Relaxed structures: Ge3Si13

One point defect at a time was put into Ge3Si13: Si vacancy (site 10 of 13); Ge-on-Si antisite (site 12 of 13). The perfect cell has 32 atoms. Its lattice was held, and the atoms relaxed.

Ge3Si13 (Pm), relaxed in PBE (GPAW):
{"group": "Pm", "cell": {"a": 6.765, "b": 3.909, "c": 12.954, "beta": 100.05}, "sites": [["Ge", "1a", 0.6879, 0, 0.0636], ["Ge", "1a", 0.8752, 0, 0.6245], ["Ge", "1b", 0.3744, 0.5, 0.6242], ["Si", "1a", 0.1246, 0, 0.3738], ["Si", "1a", 0.1863, 0, 0.5589], ["Si", "1a", 0.3708, 0, 0.1264], ["Si", "1a", 0.4367, 0, 0.3123], ["Si", "1a", 0.6247, 0, 0.8736], ["Si", "1a", 0.9391, 0, 0.8153], ["Si", "1b", 0.1255, 0.5, 0.877], ["Si", "1b", 0.1879, 0.5, 0.0638], ["Si", "1b", 0.4375, 0.5, 0.8147], ["Si", "1b", 0.6243, 0.5, 0.3729], ["Si", "1b", 0.6863, 0.5, 0.5588], ["Si", "1b", 0.8805, 0.5, 0.1274], ["Si", "1b", 0.9384, 0.5, 0.3129]]}

A neutral Si vacancy (site 10 of 13) in Ge3Si13 (Pm), 32-atom cell, spin-polarized, relaxed in PBE (GPAW):
31
Lattice="-6.7655 3.9089 0.0012 -6.7655 -3.9089 0.0012 4.508 0 12.7546" pbc="T T T"
Si -5.638 -1.954 0.84
Ge -9.021 0.002 0.838
Ge -2.255 -0.002 0.837
Si -5.627 1.954 0.792
Si -7.863 -1.954 1.647
Si -11.307 0.004 1.667
Si -4.542 -0.004 1.666
Si -7.851 1.954 1.667
Si -7.9 -1.954 4.011
Si -7.78 1.954 4.039
Si -11.311 -0.036 4.056
Si -4.545 0.036 4.055
Si -6.773 -0.023 4.837
Si -0.008 0.023 4.836
Si -3.382 1.954 4.818
Si -3.393 -1.954 6.716
Si -6.78 -0.013 7.182
Si -0.015 0.013 7.181
Si -3.375 1.954 7.174
Ge -5.555 -1.954 7.89
Ge -2.307 -0.079 7.891
Ge -9.073 0.079 7.892
Ge -5.646 1.954 7.974
Si -5.614 -1.954 10.354
Si -9.032 0.023 10.363
Si -2.267 -0.023 10.362
Si -5.647 1.954 10.407
Si -1.127 1.954 11.109
Si -1.136 -1.954 11.197
Si -4.51 -0.001 11.154
Si 2.255 0.001 11.153

A neutral Ge-on-Si antisite (site 12 of 13) in Ge3Si13 (Pm), 32-atom cell, relaxed in PBE (GPAW):
32
Lattice="-6.7655 3.9089 0.0012 -6.7655 -3.9089 0.0012 4.508 0 12.7546" pbc="T T T"
Ge -5.638 -1.954 0.813
Ge -9.021 0 0.814
Ge -2.255 0 0.813
Si -5.638 1.954 0.815
Si -7.893 -1.954 1.641
Si -11.292 -0.028 1.629
Si -4.527 0.028 1.627
Si -7.862 1.954 1.628
Si -7.894 -1.954 4.001
Si -11.279 -0.005 3.994
Si -4.514 0.005 3.993
Si -7.889 1.954 3.994
Si -3.384 -1.954 4.757
Si -6.766 0 4.77
Si -0.001 0 4.768
Si -3.384 1.954 4.769
Si -3.384 -1.954 7.128
Si -6.767 0 7.13
Si -0.001 0 7.128
Si -3.384 1.954 7.129
Ge -5.642 -1.954 7.962
Ge -9.021 -0.002 7.963
Ge -2.256 0.002 7.961
Ge -5.639 1.954 7.959
Si -5.645 -1.954 10.392
Si -9.02 -0.004 10.392
Si -2.255 0.004 10.391
Si -5.64 1.954 10.385
Si -1.131 -1.954 11.143
Si -4.512 -0.001 11.144
Si 2.254 0.001 11.142
Si -1.13 1.954 11.186
